Relaxed structures: Hf4AuSnN2

One point defect at a time was put into Hf4AuSnN2: Sn vacancy; Hf-on-Sn antisite; Hf-on-Au antisite. The perfect cell has 32 atoms. Its lattice was held, and the atoms relaxed.

Hf4AuSnN2 (P-6m2), relaxed in r2SCAN+D3(BJ):
{"group": "P-6m2", "cell": {"a": 3.244, "c": 14.071}, "sites": [["Au", "1a", 0, 0, 0], ["Hf", "2g", 0, 0, 0.3326], ["Hf", "2h", "1/3", "2/3", 0.1557], ["N", "2i", "2/3", "1/3", 0.2413], ["Sn", "1d", "1/3", "2/3", 0.5]]}

A neutral Sn vacancy in Hf4AuSnN2 (P-6m2), 32-atom cell, relaxed in r2SCAN:
{"group": "P-6m2", "cell": {"a": 6.515, "c": 14.117}, "sites": [["Au", "1a", 0, 0, 0], ["Au", "3j", 0.0012, 0.5006, 0], ["Hf", "2g", 0, 0, 0.3339], ["Hf", "2i", "2/3", "1/3", 0.1561], ["Hf", "6n", 0.1667, 0.3335, 0.1574], ["Hf", "6n", 0.5048, 0.0096, 0.3327], ["N", "2h", "1/3", "2/3", 0.2474], ["N", "6n", 0.3305, 0.1652, 0.2422], ["Sn", "3k", 0.169, 0.3381, 0.5]]}

A neutral Sn vacancy in Hf4AuSnN2 (P-6m2), 32-atom cell, relaxed in PBEsol:
{"group": "P-6m2", "cell": {"a": 6.467, "c": 14.054}, "sites": [["Au", "1c", "1/3", "2/3", 0], ["Au", "3j", 0.3337, 0.1668, 0], ["Hf", "2g", 0, 0, 0.1568], ["Hf", "2h", "1/3", "2/3", 0.3335], ["Hf", "6n", 0.3254, 0.1627, 0.3329], ["Hf", "6n", 0.5001, 0.0001, 0.1576], ["N", "2i", "2/3", "1/3", 0.2481], ["N", "6n", 0.168, 0.3359, 0.2432], ["Sn", "3k", 0.5018, 0.0037, 0.5]]}

A neutral Hf-on-Sn antisite in Hf4AuSnN2 (P-6m2), 32-atom cell, relaxed in r2SCAN:
{"group": "P-6m2", "cell": {"a": 6.515, "c": 14.117}, "sites": [["Au", "1c", "1/3", "2/3", 0], ["Au", "3j", 0.3311, 0.1656, 0], ["Hf", "1b", 0, 0, 0.5], ["Hf", "2g", 0, 0, 0.1546], ["Hf", "2h", "1/3", "2/3", 0.3333], ["Hf", "6n", 0.0002, 0.5001, 0.1542], ["Hf", "6n", 0.3302, 0.1651, 0.3289], ["N", "2i", "2/3", "1/3", 0.2395], ["N", "6n", 0.1684, 0.3369, 0.2402], ["Sn", "3k", 0.5038, 0.0076, 0.5]]}

A neutral Hf-on-Sn antisite in Hf4AuSnN2 (P-6m2), 32-atom cell, relaxed in PBEsol:
{"group": "P-6m2", "cell": {"a": 6.467, "c": 14.054}, "sites": [["Au", "1c", "1/3", "2/3", 0], ["Au", "3j", 0.3324, 0.1662, 0], ["Hf", "1b", 0, 0, 0.5], ["Hf", "2g", 0, 0, 0.1548], ["Hf", "2h", "1/3", "2/3", 0.3328], ["Hf", "6n", 0.0003, 0.5001, 0.1549], ["Hf", "6n", 0.3305, 0.1652, 0.3291], ["N", "2i", "2/3", "1/3", 0.2406], ["N", "6n", 0.168, 0.3359, 0.241], ["Sn", "3k", 0.5031, 0.0063, 0.5]]}

A neutral Hf-on-Au antisite in Hf4AuSnN2 (P-6m2), 32-atom cell, relaxed in r2SCAN:
{"group": "P-6m2", "cell": {"a": 6.515, "c": 14.117}, "sites": [["Au", "3j", 0.0166, 0.5083, 0], ["Hf", "1a", 0, 0, 0], ["Hf", "2g", 0, 0, 0.3374], ["Hf", "2i", "2/3", "1/3", 0.152], ["Hf", "6n", 0.1658, 0.3316, 0.1637], ["Hf", "6n", 0.5007, 0.0013, 0.3347], ["N", "2h", "1/3", "2/3", 0.2464], ["N", "6n", 0.3373, 0.1686, 0.2472], ["Sn", "1f", "2/3", "1/3", 0.5], ["Sn", "3k", 0.168, 0.3359, 0.5]]}

A neutral Hf-on-Au antisite in Hf4AuSnN2 (P-6m2), 32-atom cell, relaxed in PBEsol:
{"group": "P-6m2", "cell": {"a": 6.467, "c": 14.054}, "sites": [["Au", "3j", 0.0158, 0.5079, 0], ["Hf", "1a", 0, 0, 0], ["Hf", "2g", 0, 0, 0.3365], ["Hf", "2i", "2/3", "1/3", 0.1528], ["Hf", "6n", 0.1665, 0.333, 0.1632], ["Hf", "6n", 0.5007, 0.0015, 0.3343], ["N", "2h", "1/3", "2/3", 0.2465], ["N", "6n", 0.3364, 0.1682, 0.2469], ["Sn", "1f", "2/3", "1/3", 0.5], ["Sn", "3k", 0.1678, 0.3356, 0.5]]}

A neutral Hf-on-Au antisite in Hf4AuSnN2 (P-6m2), 32-atom cell, relaxed in r2SCAN+D3(BJ):
{"group": "P-6m2", "cell": {"a": 6.487, "c": 14.071}, "sites": [["Au", "3j", 0.0166, 0.5083, 0], ["Hf", "1a", 0, 0, 0], ["Hf", "2g", 0, 0, 0.3375], ["Hf", "2i", "2/3", "1/3", 0.1518], ["Hf", "6n", 0.1659, 0.3317, 0.1633], ["Hf", "6n", 0.5006, 0.0013, 0.3349], ["N", "2h", "1/3", "2/3", 0.2463], ["N", "6n", 0.3374, 0.1687, 0.247], ["Sn", "1f", "2/3", "1/3", 0.5], ["Sn", "3k", 0.1679, 0.3358, 0.5]]}
